Relaxed structures: Rb3TaSeTe3

The Se and Te atoms of Rb3TaSeTe3 were arranged in different patterns on the sites that they share. All patterns used one cell of 16 atoms with 8 of these sites, and the atoms and the lattice relaxed.

Rb3TaSeTe3 (R3m), relaxed in HSE06 (VASP):
{"group": "R3m", "cell": {"a": 12.733, "c": 7.34}, "sites": [["Rb", "9b", 0.1806, 0.3613, 0.6666], ["Se", "3a", 0, 0, 0.0593], ["Ta", "3a", 0, 0, 0.3804], ["Te", "9b", 0.2201, 0.4401, 0.1587]]}

Rb3TaSeTe3 (Cm), Cm order with 47% unlike pairs, relaxed in PBEsol (GPAW):
{"group": "Cm", "cell": {"a": 13.077, "b": 11.202, "c": 8.664, "beta": 99.79}, "sites": [["Rb", "2a", 0.1478, 0.5, 0.164], ["Rb", "2a", 0.1535, 0, 0.647], ["Rb", "4b", 0.4266, 0.2253, 0.727], ["Rb", "4b", 0.4277, 0.2755, 0.2299], ["Se", "4b", 0.1982, 0.1726, 0.332], ["Ta", "2a", 0.1917, 0.5, 0.6699], ["Ta", "2a", 0.1938, 0, 0.1702], ["Te", "2a", 0.0127, 0.5, 0.4837], ["Te", "2a", 0.0158, 0, 0.9783], ["Te", "2a", 0.3482, 0.5, 0.5128], ["Te", "2a", 0.3521, 0, 0.0132], ["Te", "4b", 0.1975, 0.3137, 0.8494]]}

Rb3TaSeTe3 (Cm), Cm order with 47% unlike pairs, relaxed in r2SCAN (VASP):
{"group": "Cm", "cell": {"a": 13.328, "b": 11.381, "c": 8.892, "beta": 95.43}, "sites": [["Rb", "2a", 0.1548, 0.5, 0.1665], ["Rb", "2a", 0.1691, 0, 0.6473], ["Rb", "4b", 0.428, 0.2671, 0.237], ["Rb", "4b", 0.432, 0.2377, 0.7376], ["Se", "4b", 0.1894, 0.17, 0.3215], ["Ta", "2a", 0.1874, 0.5, 0.6652], ["Ta", "2a", 0.1892, 0, 0.1648], ["Te", "2a", 0.0144, 0.5, 0.496], ["Te", "2a", 0.0193, 0, 0.9855], ["Te", "2a", 0.3456, 0.5, 0.5059], ["Te", "2a", 0.3521, 0, 0.0109], ["Te", "4b", 0.1924, 0.3167, 0.8407]]}

Rb3TaSeTe3 (Cmc21), Cm order with 40% unlike pairs, relaxed in PBEsol (GPAW):
{"group": "Cmc2_1", "cell": {"a": 13.272, "b": 10.969, "c": 8.781}, "sites": [["Rb", "4a", 0, 0.2654, 0.2931], ["Rb", "8b", 0.247, 0.4974, 0.8788], ["Se", "4a", 0, 0.4294, 0.9538], ["Ta", "4a", 0, 0.2531, 0.7969], ["Te", "4a", 0, 0.0641, 0.9752], ["Te", "8b", 0.166, 0.2504, 0.6327]]}

Rb3TaSeTe3 (Cmc21), Cm order with 40% unlike pairs, relaxed in r2SCAN (VASP):
{"group": "Cmc2_1", "cell": {"a": 13.406, "b": 11.275, "c": 8.941}, "sites": [["Rb", "4a", 0, 0.2319, 0.2932], ["Rb", "8b", 0.2477, 0.0031, 0.8798], ["Se", "4a", 0, 0.0725, 0.9497], ["Ta", "4a", 0, 0.2451, 0.7969], ["Te", "4a", 0, 0.429, 0.9737], ["Te", "8b", 0.1652, 0.2485, 0.6346]]}
